Tetragonal SmNi2As2 from first principles

The starting structure is Materials Project mp-1079033.

Method
VASP relaxed the atoms and the lattice in PBE, with PBE PAW potentials (Ni_pv, As, Sm_3), a 520 eV cutoff, Gaussian smearing of 0.1 eV and 6×6×3 k-points along the computed cell's own vectors. The spins are collinear and spin–orbit coupling is left out, so no moment has an orbital part. An atom's moment is the part within a sphere round it, so the atoms' moments needn't add up to the cell's.

Computing times, on virtual CPUs of a shared server
Method | k-points | Work | Runs | Total CPU time
PBE (VASP) | 6×6×3 | 1 cell of 10 atoms, relaxed | 5 | 88 min
A total includes any relaxation, mostly from another method's geometry, and further runs for band edges, spin states, other properties or references, whose cells and meshes can differ.

The 4f electrons of Sm are frozen in the core, as in Sm³⁺, so no computed moment includes theirs. By Hund's rules the free ion has 0.71 μB, from spin and orbit together, and a crystal's field can lower that. The PBE formation energy is against the pure elements, each relaxed by the same method, and has no fitted corrections. In a test on known compounds, such values lay typically 0.05 eV per atom from measured enthalpies, and over 0.18 in one case of ten. It doesn't show whether the crystal is stable against other compounds.

Structure
The crystal is tetragonal (P4/nmm). Its 10-atom cell in fractional coordinates:
a, b, c = 4.183, 4.183, 9.437 Å; α, β, γ = 90°, 90°, 90°
Ni 0 0 0
Ni 0.5 0.5 0
Ni 0 0.5 0.6201
Ni 0.5 0 0.3799
As 0 0 0.5
As 0.5 0.5 0.5
As 0 0.5 0.8705
As 0.5 0 0.1295
Sm 0 0.5 0.2473
Sm 0.5 0 0.7527

Spin moments in μB, without the 4f electrons of Sm, in the same order of atoms:
PBE: 0.00 0.00 0.00 0.00 0.00 0.00 0.00 0.00 0.00 0.00

Results
Property | Method and value
Net spin moment of the 10-atom cell, without the 4f electrons of Sm | PBE gives 0.00 μB
Formation energy | PBE gives −0.820 eV/atom
Volume | PBE gives 16.51 Å³ per atom

In PBE the state given has no atom with a moment of 0.1 μB or more, and no gap or one of under 0.1 eV. Its spins started with sizes of 1.5 μB on Ni. The crystal was first relaxed from a start with parallel spins, and two other patterns of signs were then tried at that geometry. Both ended with much the same moments as the first. An order that wasn't tried may lie lower. The relaxation kept the symmetry of the atoms and their starting spins. Any distortions of under 0.02 Å were then averaged out.